Relaxed structures: Ga8Se5S3

One point defect at a time was put into Ga8Se5S3: S vacancy (site 1 of 3); Se vacancy (site 5 of 5). The perfect cell has 48 atoms. Its lattice was held, and the atoms relaxed.

A neutral S vacancy (site 1 of 3) in Ga8Se5S3 (P3m1), 48-atom cell, relaxed in PBE+D3(BJ):
{"group": "P31m", "cell": {"a": 6.419, "c": 31.373}, "sites": [["Ga", "1a", 0, 0, 0.2085], ["Ga", "1a", 0, 0, 0.2868], ["Ga", "1a", 0, 0, 0.7156], ["Ga", "1a", 0, 0, 0.7933], ["Ga", "2b", "1/3", "2/3", 0.2087], ["Ga", "2b", "1/3", "2/3", 0.287], ["Ga", "2b", "1/3", "2/3", 0.7165], ["Ga", "2b", "1/3", "2/3", 0.7945], ["Ga", "3c", 0, 0.2952, 0.9571], ["Ga", "3c", 0, 0.3179, 0.0361], ["Ga", "3c", 0, 0.3333, 0.459], ["Ga", "3c", 0, 0.3333, 0.5369], ["S", "2b", "1/3", "2/3", 0.9289], ["S", "3c", 0, 0.666, 0.1757], ["S", "3c", 0, 0.6669, 0.3198], ["Se", "1a", 0, 0, 0.0798], ["Se", "1a", 0, 0, 0.4205], ["Se", "1a", 0, 0, 0.5754], ["Se", "2b", "1/3", "2/3", 0.0719], ["Se", "2b", "1/3", "2/3", 0.4206], ["Se", "2b", "1/3", "2/3", 0.5754], ["Se", "3c", 0, 0.6655, 0.6777], ["Se", "3c", 0, 0.669, 0.8326]]}

A neutral Se vacancy (site 5 of 5) in Ga8Se5S3 (P3m1), 48-atom cell, relaxed in PBE+D3(BJ):
{"group": "P31m", "cell": {"a": 6.419, "c": 31.373}, "sites": [["Ga", "1a", 0, 0, 0.2119], ["Ga", "1a", 0, 0, 0.29], ["Ga", "1a", 0, 0, 0.7123], ["Ga", "1a", 0, 0, 0.7902], ["Ga", "2b", "1/3", "2/3", 0.2125], ["Ga", "2b", "1/3", "2/3", 0.2909], ["Ga", "2b", "1/3", "2/3", 0.7128], ["Ga", "2b", "1/3", "2/3", 0.7906], ["Ga", "3c", 0, 0.2781, 0.4543], ["Ga", "3c", 0, 0.315, 0.533], ["Ga", "3c", 0, 0.3333, 0.9619], ["Ga", "3c", 0, 0.3334, 0.0399], ["S", "1a", 0, 0, 0.9289], ["S", "2b", "1/3", "2/3", 0.9289], ["S", "3c", 0, 0.6659, 0.1793], ["S", "3c", 0, 0.6685, 0.3235], ["Se", "1a", 0, 0, 0.0784], ["Se", "1a", 0, 0, 0.5777], ["Se", "2b", "1/3", "2/3", 0.0784], ["Se", "2b", "1/3", "2/3", 0.4209], ["Se", "2b", "1/3", "2/3", 0.5682], ["Se", "3c", 0, 0.6656, 0.6741], ["Se", "3c", 0, 0.6671, 0.8289]]}
